Relaxed structures: Sc3GaO6

The Ga and Sc atoms of Sc3GaO6 were arranged in different patterns on the sites that they share. All patterns used one cell of 20 atoms with 8 of these sites, and the atoms and the lattice relaxed.

Sc3GaO6 (R32), R32 order with 50% unlike pairs, relaxed in LDA (VASP):
{"group": "R32", "cell": {"a": 5.198, "c": 27.777}, "sites": [["Ga", "6c", 0, 0, 0.3038], ["O", "9d", 0, 0.3153, 0], ["O", "9e", 0, 0.2986, 0.5], ["O", "18f", 0.0024, 0.7069, 0.252], ["Sc", "6c", 0, 0, 0.0525], ["Sc", "6c", 0, 0, 0.1982], ["Sc", "6c", 0, 0, 0.446]]}

Sc3GaO6 (R32), R32 order with 38% unlike pairs, relaxed in LDA (VASP):
{"group": "R32", "cell": {"a": 5.196, "c": 27.77}, "sites": [["Ga", "6c", 0, 0, 0.0514], ["O", "9d", 0, 0.7103, 0], ["O", "9e", 0, 0.7039, 0.5], ["O", "18f", 0.0181, 0.3148, 0.7493], ["Sc", "6c", 0, 0, 0.1966], ["Sc", "6c", 0, 0, 0.303], ["Sc", "6c", 0, 0, 0.4456]]}

Sc3GaO6 (R-3), relaxed in LDA (VASP):
{"group": "R-3", "cell": {"a": 5.202, "c": 27.689}, "sites": [["Ga", "6c", 0, 0, 0.1765], ["O", "18f", 0.0007, 0.2976, 0.6241], ["O", "18f", 0.0157, 0.7055, 0.8729], ["Sc", "6c", 0, 0, 0.0732], ["Sc", "6c", 0, 0, 0.3218], ["Sc", "6c", 0, 0, 0.4304]]}
